Relaxed structures: LiZrPdAl

In LiZrPdAl, every Al atom was replaced by Ga or In. Each began in the structure of LiZrPdAl, and the atoms and the lattice relaxed within its symmetry.

LiZrPdAl (F-43m), relaxed in SCAN (GPAW):
{"group": "F-43m", "cell": {"a": 6.319}, "sites": [["Al", "4d", 0.25, 0.25, 0.75], ["Li", "4a", 0, 0, 0], ["Pd", "4b", 0, 0, 0.5], ["Zr", "4c", 0.25, 0.25, 0.25]]}

LiZrPdGa (F-43m), relaxed in PBEsol (VASP):
{"group": "F-43m", "cell": {"a": 6.259}, "sites": [["Ga", "4d", 0.25, 0.25, 0.75], ["Li", "4a", 0, 0, 0], ["Pd", "4b", 0, 0, 0.5], ["Zr", "4c", 0.25, 0.25, 0.25]]}

LiZrPdGa (F-43m), relaxed in SCAN (GPAW):
{"group": "F-43m", "cell": {"a": 6.278}, "sites": [["Ga", "4d", 0.25, 0.25, 0.75], ["Li", "4a", 0, 0, 0], ["Pd", "4b", 0, 0, 0.5], ["Zr", "4c", 0.25, 0.25, 0.25]]}

LiZrPdGa (F-43m), relaxed in WC (SIESTA):
{"group": "F-43m", "cell": {"a": 6.283}, "sites": [["Ga", "4d", 0.25, 0.25, 0.75], ["Li", "4a", 0, 0, 0], ["Pd", "4b", 0, 0, 0.5], ["Zr", "4c", 0.25, 0.25, 0.25]]}

LiZrPdIn (F-43m), relaxed in PBEsol (VASP):
{"group": "F-43m", "cell": {"a": 6.459}, "sites": [["In", "4d", 0.25, 0.25, 0.75], ["Li", "4a", 0, 0, 0], ["Pd", "4b", 0, 0, 0.5], ["Zr", "4c", 0.25, 0.25, 0.25]]}

LiZrPdIn (F-43m), relaxed in SCAN (GPAW):
{"group": "F-43m", "cell": {"a": 6.479}, "sites": [["In", "4d", 0.25, 0.25, 0.75], ["Li", "4a", 0, 0, 0], ["Pd", "4b", 0, 0, 0.5], ["Zr", "4c", 0.25, 0.25, 0.25]]}

LiZrPdIn (F-43m), relaxed in WC (SIESTA):
{"group": "F-43m", "cell": {"a": 6.481}, "sites": [["In", "4d", 0.25, 0.25, 0.75], ["Li", "4a", 0, 0, 0], ["Pd", "4b", 0, 0, 0.5], ["Zr", "4c", 0.25, 0.25, 0.25]]}

LiZrPdGa (F-43m), held on the lattice of LiZrPdAl, relaxed in r2SCAN (VASP):
{"group": "F-43m", "cell": {"a": 6.337}, "sites": [["Ga", "4d", 0.25, 0.25, 0.75], ["Li", "4a", 0, 0, 0], ["Pd", "4b", 0, 0, 0.5], ["Zr", "4c", 0.25, 0.25, 0.25]]}

LiZrPdGa (F-43m), held on the lattice of LiZrPdAl, relaxed in PBEsol (VASP):
{"group": "F-43m", "cell": {"a": 6.299}, "sites": [["Ga", "4d", 0.25, 0.25, 0.75], ["Li", "4a", 0, 0, 0], ["Pd", "4b", 0, 0, 0.5], ["Zr", "4c", 0.25, 0.25, 0.25]]}

LiZrPdGa (F-43m), held on the lattice of LiZrPdAl, relaxed in SCAN (GPAW):
{"group": "F-43m", "cell": {"a": 6.319}, "sites": [["Ga", "4d", 0.25, 0.25, 0.75], ["Li", "4a", 0, 0, 0], ["Pd", "4b", 0, 0, 0.5], ["Zr", "4c", 0.25, 0.25, 0.25]]}

LiZrPdGa (F-43m), held on the lattice of LiZrPdAl, relaxed in WC (SIESTA):
{"group": "F-43m", "cell": {"a": 6.32}, "sites": [["Ga", "4d", 0.25, 0.25, 0.75], ["Li", "4a", 0, 0, 0], ["Pd", "4b", 0, 0, 0.5], ["Zr", "4c", 0.25, 0.25, 0.25]]}
